Relaxed structures: BaFe2S3

Films of BaFe2S3 with (110) faces were cut to different thicknesses. Each has the bulk's composition, and bare surfaces. The in-plane lattice was held at the bulk's, and all atoms relaxed.

The (110) surface of BaFe2S3 (Cmcm), 6.8 Å film, relaxed in PBE (GPAW) (doubtful):
12
Lattice="5.1785 0 0 0 6.9192 0 0 0 18.4443" pbc="T T F"
S 1.295 1.988 6.485
Ba 1.295 5.615 7.409
S 3.884 3.9 7.879
Fe 0 2.166 8.203
Fe 2.59 2.166 8.203
S 3.884 0.44 8.491
S 1.295 2.322 9.953
Fe 0 0.597 10.241
Fe 2.589 0.597 10.241
S 1.295 5.782 10.565
Ba 3.884 4.067 11.036
S 3.884 0.775 11.959

The (110) surface of BaFe2S3 (Cmcm), 13.6 Å film, relaxed in PBE (GPAW) (doubtful):
24
Lattice="5.1785 0 0 0 6.9192 0 0 0 25.2244" pbc="T T F"
S 1.295 1.933 6.456
Ba 1.295 5.582 7.429
S 3.884 3.887 7.931
Fe 0.006 2.156 8.168
Fe 2.584 2.156 8.168
S 3.884 0.435 8.463
S 1.295 2.327 9.916
Fe 0.005 0.599 10.205
Fe 2.584 0.599 10.205
S 1.295 5.793 10.548
Ba 3.884 4.01 11.389
S 3.884 0.76 11.936
S 1.295 3.384 13.289
Ba 1.295 0.134 13.835
S 3.884 5.271 14.676
Fe 2.594 3.545 15.019
Fe 5.173 3.545 15.019
S 3.884 1.817 15.308
S 1.295 3.709 16.762
Fe 2.595 1.988 17.057
Fe 5.173 1.988 17.057
S 1.295 0.258 17.294
Ba 3.884 5.482 17.796
S 3.884 2.211 18.768

The (110) surface of BaFe2S3 (Cmcm), 20.3 Å film, relaxed in PBE (GPAW) (doubtful):
36
Lattice="5.1785 0 0 0 6.9192 0 0 0 32.0045" pbc="T T F"
S 1.295 1.941 6.463
Ba 1.295 5.567 7.427
S 3.884 3.876 7.941
Fe 0.006 2.147 8.176
Fe 2.583 2.147 8.176
S 3.884 0.422 8.456
S 1.295 2.307 9.926
Fe 0.005 0.578 10.2
Fe 2.584 0.578 10.2
S 1.295 5.77 10.543
Ba 3.884 3.992 11.386
S 3.884 0.706 11.937
S 1.295 3.404 13.276
Ba 1.295 0.101 13.831
S 3.884 5.28 14.758
Fe 2.59 3.557 15.007
Fe 5.178 3.557 15.007
S 3.884 1.827 15.256
S 1.295 3.699 16.748
Fe 0.001 1.968 16.998
Fe 2.588 1.968 16.998
S 1.295 0.246 17.247
Ba 3.884 5.424 18.174
S 3.884 2.121 18.728
S 1.295 4.82 20.067
Ba 1.295 1.533 20.619
S 3.884 6.675 21.462
Fe 2.594 4.948 21.804
Fe 5.174 4.948 21.804
S 3.884 3.218 22.079
S 1.295 5.103 23.548
Fe 2.595 3.379 23.828
Fe 5.173 3.379 23.828
S 1.295 1.65 24.063
Ba 3.884 6.877 24.578
S 3.884 3.584 25.542
